Relaxed structures: RbAlF4

Films of RbAlF4 with (100) faces were cut to different thicknesses. Each has the bulk's composition, and bare surfaces. The in-plane lattice was held at the bulk's, and all atoms relaxed.

RbAlF4 (P4/mbm), relaxed in PBE (GPAW):
{"group": "P4/mbm", "cell": {"a": 5.229, "c": 6.421}, "sites": [["Al", "2a", 0, 0, 0], ["F", "4e", 0, 0, 0.2791], ["F", "4g", 0.213, 0.713, 0], ["Rb", "2c", 0, 0.5, 0.5]]}

The (100) surface of RbAlF4 (P4/mbm), 5.2 Å film, relaxed in PBE (GPAW):
12
Lattice="5.2292 0 0 0 6.4208 0 0 0 17.8526" pbc="T T F"
F 4.243 0 6.501
Rb 5.111 3.21 6.919
F 2.393 1.635 7.242
F 2.393 4.786 7.242
Al 2.89 0 7.619
F 1.272 0 8.756
F 3.886 0 9.097
Al 0.276 0 10.234
F 5.008 1.635 10.61
F 5.008 4.786 10.61
Rb 2.496 3.21 10.934
F 1.628 0 11.351

The (100) surface of RbAlF4 (P4/mbm), 7.8 Å film, relaxed in PBE (GPAW):
18
Lattice="5.2292 0 0 0 6.4208 0 0 0 20.4602" pbc="T T F"
F 4.008 0 6.552
Rb 5.056 3.21 7.1
F 2.317 1.701 7.402
F 2.317 4.719 7.402
Al 2.677 0 7.69
F 1.07 0 8.706
F 3.654 0 9.196
Al 0 0 10.23
F 0 1.783 10.23
Rb 2.615 3.21 10.23
F 0 4.638 10.23
F 1.575 0 11.264
F 4.159 0 11.754
Al 2.552 0 12.77
F 2.912 1.701 13.058
F 2.912 4.719 13.058
Rb 0.174 3.21 13.36
F 1.221 0 13.908

The (100) surface of RbAlF4 (P4/mbm), 10.4 Å film, relaxed in PBE (GPAW):
24
Lattice="5.2292 0 0 0 6.4208 0 0 0 23.0677" pbc="T T F"
F 4.115 0 6.558
Rb 5.111 3.21 7.043
F 2.38 1.687 7.358
F 2.38 4.734 7.358
Al 2.772 0 7.685
F 1.184 0 8.731
F 3.756 0 9.184
Rb 2.598 3.21 10.145
Al 0.109 0 10.243
F 0.055 1.786 10.228
F 0.055 4.635 10.228
F 1.629 0 11.306
F 4.244 0 11.762
Al 2.724 0 12.825
F 2.669 1.786 12.84
F 2.669 4.635 12.84
Rb 5.213 3.21 12.923
F 1.141 0 13.883
F 3.799 0 14.337
Al 0.158 0 15.383
F 4.995 1.687 15.71
F 4.995 4.734 15.71
Rb 2.497 3.21 16.024
F 1.501 0 16.51
